Relaxed structures: Al6Si5

Biaxial strain was applied to Al6Si5 in the (0001) plane. Positive strain is tensile. The atoms and the rest of the lattice relaxed, so that the only stress is the imposed one.

Al6Si5 (R-3c), relaxed in WC (GPAW):
{"group": "R-3c", "cell": {"a": 11.269, "c": 11.475}, "sites": [["Al", "36f", 0.0748, 0.2383, 0.909], ["Si", "12c", 0, 0, 0.1465], ["Si", "18e", 0, 0.3508, 0.75]]}

Al6Si5 (R-3c), relaxed in r2SCAN+D3(BJ)-ATM (our DFT code):
{"group": "R-3c", "cell": {"a": 11.253, "c": 11.457}, "sites": [["Al", "36f", 0.0759, 0.2387, 0.9094], ["Si", "12c", 0, 0, 0.1468], ["Si", "18e", 0, 0.3495, 0.75]]}

Al6Si5 (R-3c), relaxed in MS-B86bl (VASP):
{"group": "R-3c", "cell": {"a": 11.33, "c": 11.5}, "sites": [["Al", "36f", 0.0758, 0.2384, 0.9092], ["Si", "12c", 0, 0, 0.1465], ["Si", "18e", 0, 0.351, 0.75]]}

Al6Si5 (R-3c), -0.8% biaxial strain in the (0001) plane, relaxed in HSE06 (our DFT code):
{"group": "R-3c", "cell": {"a": 11.192, "c": 11.52}, "sites": [["Al", "36f", 0.0748, 0.2387, 0.9086], ["Si", "12c", 0, 0, 0.1472], ["Si", "18e", 0, 0.3519, 0.75]]}

Al6Si5 (R-3c), -0.8% biaxial strain in the (0001) plane, relaxed in PBEsol (our DFT code):
{"group": "R-3c", "cell": {"a": 11.161, "c": 11.516}, "sites": [["Al", "36f", 0.0741, 0.2388, 0.909], ["Si", "12c", 0, 0, 0.1471], ["Si", "18e", 0, 0.3514, 0.75]]}

Al6Si5 (R-3c), -0.8% biaxial strain in the (0001) plane, relaxed in r2SCAN (our DFT code):
{"group": "R-3c", "cell": {"a": 11.211, "c": 11.542}, "sites": [["Al", "36f", 0.0755, 0.239, 0.9093], ["Si", "12c", 0, 0, 0.1474], ["Si", "18e", 0, 0.3499, 0.75]]}

Al6Si5 (R-3c), -0.8% biaxial strain in the (0001) plane, relaxed in WC (GPAW):
{"group": "R-3c", "cell": {"a": 11.179, "c": 11.527}, "sites": [["Al", "36f", 0.0742, 0.2387, 0.9089], ["Si", "12c", 0, 0, 0.1471], ["Si", "18e", 0, 0.3514, 0.75]]}

Al6Si5 (R-3c), -0.8% biaxial strain in the (0001) plane, relaxed in r2SCAN+D3(BJ)-ATM (our DFT code):
{"group": "R-3c", "cell": {"a": 11.164, "c": 11.504}, "sites": [["Al", "36f", 0.0753, 0.2391, 0.9094], ["Si", "12c", 0, 0, 0.1474], ["Si", "18e", 0, 0.35, 0.75]]}

Al6Si5 (R-3c), -0.8% biaxial strain in the (0001) plane, relaxed in MS-B86bl (VASP):
{"group": "R-3c", "cell": {"a": 11.239, "c": 11.55}, "sites": [["Al", "36f", 0.0753, 0.2388, 0.9091], ["Si", "12c", 0, 0, 0.147], ["Si", "18e", 0, 0.3516, 0.75]]}

Al6Si5 (R-3c), -1.6% biaxial strain in the (0001) plane, relaxed in HSE06 (our DFT code):
{"group": "R-3c", "cell": {"a": 11.102, "c": 11.57}, "sites": [["Al", "36f", 0.0743, 0.2391, 0.9085], ["Si", "12c", 0, 0, 0.1477], ["Si", "18e", 0, 0.3524, 0.75]]}

Al6Si5 (R-3c), -1.6% biaxial strain in the (0001) plane, relaxed in PBEsol (our DFT code):
{"group": "R-3c", "cell": {"a": 11.071, "c": 11.571}, "sites": [["Al", "36f", 0.0734, 0.2392, 0.9089], ["Si", "12c", 0, 0, 0.1477], ["Si", "18e", 0, 0.3521, 0.75]]}

Al6Si5 (R-3c), -1.6% biaxial strain in the (0001) plane, relaxed in r2SCAN (our DFT code):
{"group": "R-3c", "cell": {"a": 11.121, "c": 11.59}, "sites": [["Al", "36f", 0.0749, 0.2394, 0.9092], ["Si", "12c", 0, 0, 0.148], ["Si", "18e", 0, 0.3504, 0.75]]}

Al6Si5 (R-3c), -1.6% biaxial strain in the (0001) plane, relaxed in WC (GPAW):
{"group": "R-3c", "cell": {"a": 11.089, "c": 11.582}, "sites": [["Al", "36f", 0.0736, 0.2392, 0.9088], ["Si", "12c", 0, 0, 0.1477], ["Si", "18e", 0, 0.3521, 0.75]]}

Al6Si5 (R-3c), -1.6% biaxial strain in the (0001) plane, relaxed in r2SCAN+D3(BJ)-ATM (our DFT code):
{"group": "R-3c", "cell": {"a": 11.074, "c": 11.553}, "sites": [["Al", "36f", 0.0747, 0.2395, 0.9093], ["Si", "12c", 0, 0, 0.1479], ["Si", "18e", 0, 0.3505, 0.75]]}

Al6Si5 (R-3c), -1.6% biaxial strain in the (0001) plane, relaxed in MS-B86bl (VASP):
{"group": "R-3c", "cell": {"a": 11.148, "c": 11.601}, "sites": [["Al", "36f", 0.0747, 0.2392, 0.909], ["Si", "12c", 0, 0, 0.1476], ["Si", "18e", 0, 0.3522, 0.75]]}

Al6Si5 (R-3c), -2.4% biaxial strain in the (0001) plane, relaxed in HSE06 (our DFT code):
{"group": "R-3c", "cell": {"a": 11.012, "c": 11.622}, "sites": [["Al", "36f", 0.0737, 0.2395, 0.9084], ["Si", "12c", 0, 0, 0.1483], ["Si", "18e", 0, 0.353, 0.75]]}

Al6Si5 (R-3c), -2.4% biaxial strain in the (0001) plane, relaxed in PBEsol (our DFT code):
{"group": "R-3c", "cell": {"a": 10.981, "c": 11.63}, "sites": [["Al", "36f", 0.0728, 0.2396, 0.9087], ["Si", "12c", 0, 0, 0.1484], ["Si", "18e", 0, 0.353, 0.75]]}

Al6Si5 (R-3c), -2.4% biaxial strain in the (0001) plane, relaxed in r2SCAN (our DFT code):
{"group": "R-3c", "cell": {"a": 11.03, "c": 11.641}, "sites": [["Al", "36f", 0.0743, 0.2399, 0.9091], ["Si", "12c", 0, 0, 0.1485], ["Si", "18e", 0, 0.351, 0.75]]}

Al6Si5 (R-3c), -2.4% biaxial strain in the (0001) plane, relaxed in WC (GPAW):
{"group": "R-3c", "cell": {"a": 10.999, "c": 11.64}, "sites": [["Al", "36f", 0.073, 0.2396, 0.9086], ["Si", "12c", 0, 0, 0.1484], ["Si", "18e", 0, 0.3529, 0.75]]}

Al6Si5 (R-3c), -2.4% biaxial strain in the (0001) plane, relaxed in r2SCAN+D3(BJ)-ATM (our DFT code):
{"group": "R-3c", "cell": {"a": 10.984, "c": 11.606}, "sites": [["Al", "36f", 0.0741, 0.2399, 0.9092], ["Si", "12c", 0, 0, 0.1485], ["Si", "18e", 0, 0.3511, 0.75]]}

Al6Si5 (R-3c), -2.4% biaxial strain in the (0001) plane, relaxed in MS-B86bl (VASP):
{"group": "R-3c", "cell": {"a": 11.058, "c": 11.656}, "sites": [["Al", "36f", 0.0741, 0.2396, 0.9089], ["Si", "12c", 0, 0, 0.1482], ["Si", "18e", 0, 0.353, 0.75]]}

Al6Si5 (R-3c), -2.4% biaxial strain in the (0001) plane, other dimensions held, relaxed in HSE06 (our DFT code):
{"group": "R-3c", "cell": {"a": 11.012, "c": 11.473}, "sites": [["Al", "36f", 0.074, 0.2391, 0.9084], ["Si", "12c", 0, 0, 0.1475], ["Si", "18e", 0, 0.3528, 0.75]]}

Al6Si5 (R-3c), -2.4% biaxial strain in the (0001) plane, other dimensions held, relaxed in PBEsol (our DFT code):
{"group": "R-3c", "cell": {"a": 10.981, "c": 11.463}, "sites": [["Al", "36f", 0.0731, 0.2392, 0.9088], ["Si", "12c", 0, 0, 0.1474], ["Si", "18e", 0, 0.3527, 0.75]]}

Al6Si5 (R-3c), -2.4% biaxial strain in the (0001) plane, other dimensions held, relaxed in r2SCAN (our DFT code):
{"group": "R-3c", "cell": {"a": 11.03, "c": 11.496}, "sites": [["Al", "36f", 0.0746, 0.2395, 0.9093], ["Si", "12c", 0, 0, 0.1477], ["Si", "18e", 0, 0.3507, 0.75]]}

Al6Si5 (R-3c), -2.4% biaxial strain in the (0001) plane, other dimensions held, relaxed in WC (GPAW):
{"group": "R-3c", "cell": {"a": 10.999, "c": 11.475}, "sites": [["Al", "36f", 0.0733, 0.2392, 0.9087], ["Si", "12c", 0, 0, 0.1475], ["Si", "18e", 0, 0.3527, 0.75]]}

Al6Si5 (R-3c), -2.4% biaxial strain in the (0001) plane, other dimensions held, relaxed in r2SCAN+D3(BJ)-ATM (our DFT code):
{"group": "R-3c", "cell": {"a": 10.984, "c": 11.457}, "sites": [["Al", "36f", 0.0744, 0.2395, 0.9093], ["Si", "12c", 0, 0, 0.1477], ["Si", "18e", 0, 0.3508, 0.75]]}

Al6Si5 (R-3c), -2.4% biaxial strain in the (0001) plane, other dimensions held, relaxed in MS-B86bl (VASP):
{"group": "R-3c", "cell": {"a": 11.058, "c": 11.501}, "sites": [["Al", "36f", 0.0744, 0.2393, 0.9089], ["Si", "12c", 0, 0, 0.1474], ["Si", "18e", 0, 0.3527, 0.75]]}
